NaV4Mn3O12 (P-1)

The starting structure is Materials Project mp-1106031.

VASP relaxed the atoms and the lattice in PBE+U, with PBE PAW potentials (O, Na_pv, V_pv, Mn_pv), a 520 eV cutoff, Gaussian smearing of 0.05 eV, U = 3.25 eV on V d, U = 3.9 eV on Mn d and 4×4×4 k-points along the computed cell's own vectors. r2SCAN was run once at that geometry, with no U, from the same starting spins. The spins are collinear and spin–orbit coupling is left out, so no moment has an orbital part. An atom's moment is the part within a sphere round it, so the atoms' moments needn't add up to the cell's. In a test, such moments on V to Ni lay typically 0.2 to 0.4 μB from measured ordered moments. In a test, a search of spin orders like the one below ended with antiparallel spins for three in four known antiferromagnets, and with parallel ones for seven in eight ferromagnets.

Computing times, on virtual CPUs of a shared Intel Xeon server
Method | k-points | Work | Runs | Total CPU time
PBE+U (VASP) | 4×4×4 | 1 cell of 20 atoms, relaxed | 29 | 22 h
r2SCAN (VASP) | 4×4×4 | 1 cell of 20 atoms, fixed geometry | 1 | 69 min
A total includes any relaxation, mostly from another method's geometry, and further runs for band edges, spin states, other properties or references, whose cells and meshes can differ.

In a metal, r2SCAN tends to overstate moments. The PBE+U formation energy is against the pure elements, each relaxed by the same method but with no U on V or Mn. It includes the fitted corrections of Wang et al. (2021) that the Materials Project uses: −0.687 eV for each O, −1.700 eV for each V and −1.668 eV for each Mn. In a test on known compounds, such values lay typically 0.05 eV per atom from measured enthalpies, and over 0.18 in one case of ten. It doesn't show whether the crystal is stable against other compounds.

The crystal is triclinic (P-1). Its 20-atom cell in POSCAR format:
NaV4Mn3O12
1.0
5.2759 3.0362 2.2119
-5.2979 3.1221 2.1449
0.0633 -6.1192 2.1234
O Na V Mn
12 1 4 3
Direct
0.3069 0.5029 0.1812
0.3115 0.129 0.8156
0.6856 0.8675 0.1838
0.6902 0.4936 0.8182
0.1824 0.3107 0.4924
0.8226 0.3126 0.1281
0.1745 0.6839 0.8713
0.8147 0.6858 0.507
0.489 0.1766 0.292
0.1089 0.8165 0.3033
0.8882 0.18 0.6961
0.5081 0.8198 0.7074
0.9986 0.9982 0.9997
0.4986 0.4982 0.4997
0.9986 0.4982 0.9997
0.4986 0.9982 0.9997
0.9986 0.9982 0.4997
0.4986 0.4982 0.9997
0.9986 0.4982 0.4997
0.4986 0.9982 0.4997

Spin moments in μB, in the same order of atoms:
PBE+U: −0.07 −0.05 −0.05 −0.07 −0.05 −0.05 −0.05 −0.05 −0.06 −0.05 −0.05 −0.06 0.00 1.76 1.17 1.25 1.22 4.02 4.05 4.47
r2SCAN: −0.04 −0.02 −0.02 −0.04 −0.04 −0.03 −0.03 −0.04 −0.05 −0.05 −0.05 −0.05 0.00 1.59 1.26 1.29 1.29 3.95 3.96 4.27

Net spin moment of the 20-atom cell: PBE+U gives 18.00 μB, r2SCAN gives 18.00 μB
Formation energy: PBE+U gives −2.314 eV/atom
Volume: PBE+U gives 10.50 Å³ per atom

In PBE+U the state given has parallel spins, and no gap or one of under 0.1 eV. Its spins started with sizes of 3 μB on V and 5 μB on Mn. The crystal was first relaxed from a start with parallel spins, and two other patterns of signs were then tried at that geometry. The first state was taken further. The nearest other had antiparallel spins that don't cancel, with a net moment of 4.00 μB for this cell, and lay 44 meV per atom of Mn or V above it. An order that wasn't tried may lie lower. While the symmetry was kept, the lowest of these states had partly filled d levels and no gap. So it was relaxed again with no symmetry, which lets the d orbitals fill otherwise. That lowered it by 11 meV per atom, and gave the structure and values here. The orders weren't compared again. Any distortions of under 0.02 Å were then averaged out. The crystal started in the space group R-3 and ended in P-1. That change may belong to this one state at 0 K, and need not be seen in a sample.